Relaxed structures: Pb2MgS2Se

Biaxial strain was applied to Pb2MgS2Se in the (0001) plane. Positive strain is tensile. Indices refer to the conventional cell of the ordered crystal (P-3m1). The atoms and the rest of the lattice relaxed, so that the only stress is the imposed one.

Pb2MgS2Se (P-3m1), +1% biaxial strain in the (0001) plane, relaxed in PBEsol (GPAW):
{"group": "P-3m1", "cell": {"a": 4.074, "c": 10.004}, "sites": [["Mg", "1b", 0, 0, 0.5], ["Pb", "2d", "1/3", "2/3", 0.1868], ["S", "2d", "1/3", "2/3", 0.6339], ["Se", "1a", 0, 0, 0]]}

Pb2MgS2Se (P-3m1), +2% biaxial strain in the (0001) plane, relaxed in PBEsol (GPAW):
{"group": "P-3m1", "cell": {"a": 4.114, "c": 9.905}, "sites": [["Mg", "1b", 0, 0, 0.5], ["Pb", "2d", "1/3", "2/3", 0.1868], ["S", "2d", "1/3", "2/3", 0.634], ["Se", "1a", 0, 0, 0]]}

Pb2MgS2Se (P-3m1), +3% biaxial strain in the (0001) plane, relaxed in PBEsol (GPAW):
{"group": "P-3m1", "cell": {"a": 4.154, "c": 9.804}, "sites": [["Mg", "1b", 0, 0, 0.5], ["Pb", "2d", "1/3", "2/3", 0.1868], ["S", "2d", "1/3", "2/3", 0.6341], ["Se", "1a", 0, 0, 0]]}

Pb2MgS2Se (P-3m1), +3% biaxial strain in the (0001) plane, other dimensions held, relaxed in PBEsol (GPAW):
{"group": "P-3m1", "cell": {"a": 4.154, "c": 10.102}, "sites": [["Mg", "1b", 0, 0, 0.5], ["Pb", "2d", "1/3", "2/3", 0.1862], ["S", "2d", "1/3", "2/3", 0.635], ["Se", "1a", 0, 0, 0]]}
